Hf2TiS5Se (Cm)

The starting structure is that of HfS2 (P-3m1), with 1/3 of the Hf replaced by Ti and 1/6 of the S replaced by Se in one ordered arrangement.

Method
We optimised the atoms and lattice with plane-wave HSE06+D3 in VASP, keeping the symmetry. For comparison we relaxed it with r2SCAN+D3(BJ) (our DFT code) and the machine-learned potential PET-OMat-S+D3(BJ).

Computing times, on virtual CPUs of a shared AMD EPYC server
Method | k-points | One run
HSE06+D3 (VASP) | 4×4×2 | not given
r2SCAN+D3(BJ) (our DFT code) | 7×7×3 | 96 s on 1 CPU
r2SCAN+rVV10 (our DFT code) | 7×7×3 | 48 s on 1 CPU
SCAN+rVV10 (VASP) | 7×7×3 | not given
HISS (our DFT code) | 4×4×2 | 1.9 min on 1 CPU
PET-OMat-S+D3(BJ) | n/a | under 1 s on 1 CPU
One run is the wall time to compute the 9-atom cell from scratch, at fixed geometry with those k-points, plus any analysis of its bands, orbitals and charges, which differs between methods. Semilocal runs correct the energies, forces and stresses of HSE06+D3 (VASP) and HISS (our DFT code) for a coarse k-mesh, and a single run's time leaves them out.

The formation energy's elemental references include the S8 molecule. HSE06+D3 (VASP): In tests on layered crystals, this functional mostly had a layer's own lattice within 1%, but put the layers 2 to 3% too far apart. The HSE06+D3 k-mesh is coarse, which can put its gap about 0.1 eV off.

Structure
data_Hf2TiS5Se
_symmetry_space_group_name_H-M 'Cm'
_symmetry_Int_Tables_number 8
_cell_length_a 13.438
_cell_length_b 3.568
_cell_length_c 8.698
_cell_angle_alpha 90
_cell_angle_beta 107.47
_cell_angle_gamma 90
loop_
_atom_site_label
_atom_site_fract_x
_atom_site_fract_y
_atom_site_fract_z
S1 0.2952 0 0.3596
S2 0.3633 0 0.9627
S3 0.9723 0 0.6987
S4 0.6398 0 0.0454
S5 0.6968 0 0.6237
Ti1 0.6691 0 0.3348
Se1 0.0278 0 0.3132
Hf1 0.0019 0 0.0003
Hf2 0.3339 0 0.6615

Properties
Method | Band gap (eV) | Formation energy (eV/atom) | Volume per atom (Å³) | Harmonic-mean hole mass (m_e)
HSE06+D3 | 1.20 | n/a | 22.10 | n/a
r2SCAN+D3(BJ) | 0.67 | −1.728 | 21.80 | 0.41
PET-OMat-S+D3(BJ) | n/a | −1.541 | 20.95 | n/a

In HSE06+D3 the valence edge is mainly S p and Se p; the conduction edge is mainly Ti d. Local-orbital LDA in the program GPAW disagrees on the band gap, giving 0.28 eV. The hybrid HISS in our DFT code disagrees on the band gap, giving 1.57 eV.

Stability
At 0 K, rVV10 in our DFT code finds it unstable, with imaginary vibration at the zone centre (down to 71i cm⁻¹).